Relaxed structures: SiO2

In SiO2, every Si atom was replaced by C, Ge or Sn. Each began in the structure of SiO2, and the atoms and the lattice relaxed within its symmetry.

SnO2 (I-42d), relaxed in PBEsol (GPAW):
{"group": "I-42d", "cell": {"a": 5.777, "c": 7.875}, "sites": [["O", "8d", 0.1489, 0.25, 0.125], ["Sn", "4a", 0, 0, 0]]}
